Monoclinic Li2Fe3SbO8 from first principles

The starting structure is Materials Project mp-771712.

Method
VASP relaxed the atoms and the lattice in PBE+U, with PBE PAW potentials (Li_sv, O, Fe_pv, Sb), a 520 eV cutoff, Gaussian smearing of 0.05 eV, U = 5.3 eV on Fe d and 5×5×3 k-points along the computed cell's own vectors. r2SCAN was run once at that geometry, with no U, from the same starting spins. The spins are collinear and spin–orbit coupling is left out, so no moment has an orbital part. An atom's moment is the part within a sphere round it, so the atoms' moments needn't add up to the cell's. In a test, such moments on V to Ni lay typically 0.2 to 0.4 μB from measured ordered moments. In a test, a search of spin orders like the one below ended with antiparallel spins for three in four known antiferromagnets, and with parallel ones for seven in eight ferromagnets.

Computing times, on virtual CPUs of a shared Intel Xeon server
Method | k-points | Work | Runs | Total CPU time
PBE+U (VASP) | 5×5×3 | 1 cell of 28 atoms, relaxed | 6 | 3.3 h
r2SCAN (VASP) | 5×5×3 | 1 cell of 28 atoms, fixed geometry | 1 | 2.6 h
A total includes any relaxation, mostly from another method's geometry, and further runs for band edges, spin states, other properties or references, whose cells and meshes can differ.

The relaxed crystal lies within 0.1 Å of the higher symmetry P63mc. In a test of crystals so near a higher symmetry, about one in twenty had stopped over 1 meV per atom short of its minimum. The PBE+U formation energy is against the pure elements, each relaxed by the same method but with no U on Fe. It includes the fitted corrections of Wang et al. (2021) that the Materials Project uses: −0.687 eV for each O and −2.256 eV for each Fe. In a test on known compounds, such values lay typically 0.05 eV per atom from measured enthalpies, and over 0.18 in one case of ten. It doesn't show whether the crystal is stable against other compounds.

Results
Net spin moment of the 28-atom cell: PBE+U gives 0.00 μB, r2SCAN gives 0.00 μB
Formation energy: PBE+U gives −1.948 eV/atom
Volume: PBE+U gives 10.82 Å³ per atom

In PBE+U the state given has antiparallel spins that cancel, and a gap at the computed k-points. Its spins started with sizes of 5 μB on Fe. The crystal was first relaxed from a start with parallel spins, and two other patterns of signs were then tried at that geometry. The lower lay 24 meV per atom of Fe below the first state, so it was relaxed in its turn and is the one given. The first had parallel spins, with a net moment of 30.00 μB for this cell. An order that wasn't tried may lie lower. The relaxation kept the symmetry of the atoms and their starting spins. Any distortions of under 0.02 Å were then averaged out. The crystal started in the space group P63mc and ended in Cc. That change may belong to this one state at 0 K, and need not be seen in a sample.

Structure
The crystal is monoclinic (Cc). Its 28-atom cell in POSCAR format:
Li2Fe3SbO8
1.0
6.0013 0 -0.0019
-3.0006 5.1888 0.001
-0.0031 0 9.7308
Li O Fe Sb
4 16 6 2
Direct
0.6673 0.3336 0.4051
0.9991 0.0002 0.4877
0.9989 0.9998 0.9877
0.3337 0.6664 0.9051
0.8328 0.6656 0.0949
0.5187 0.4816 0.8465
0.6672 0.3329 0.6078
0.9993 0.0013 0.8009
0.998 0.9987 0.3009
0.3341 0.1672 0.0948
0.9639 0.4821 0.8472
0.5179 0.0363 0.8472
0.1669 0.8328 0.5948
0.8327 0.1671 0.0951
0.4817 0.9637 0.3472
0.0371 0.5184 0.3465
0.3342 0.6671 0.1078
0.6656 0.8329 0.5951
0.4818 0.5179 0.3472
0.1671 0.3344 0.5949
0.8301 0.6596 0.7133
0.3407 0.1693 0.7132
0.8299 0.1713 0.7135
0.1714 0.8307 0.2132
0.6586 0.8287 0.2135
0.1705 0.3404 0.2133
0.6671 0.3333 0.9867
0.3338 0.6667 0.4867

Spin moments in μB, in the same order of atoms:
PBE+U: 0.00 0.00 0.00 0.00 0.00 0.16 0.10 0.09 −0.09 −0.14 0.01 0.00 0.14 0.00 0.00 −0.16 −0.10 0.00 −0.01 0.00 4.29 4.29 −4.28 −4.29 4.28 −4.29 0.00 0.00
r2SCAN: 0.00 0.00 0.00 0.00 0.00 0.20 0.13 0.11 −0.11 −0.18 0.02 0.00 0.18 0.00 0.00 −0.20 −0.13 0.00 −0.02 0.00 4.11 4.11 −4.08 −4.11 4.08 −4.11 −0.01 0.01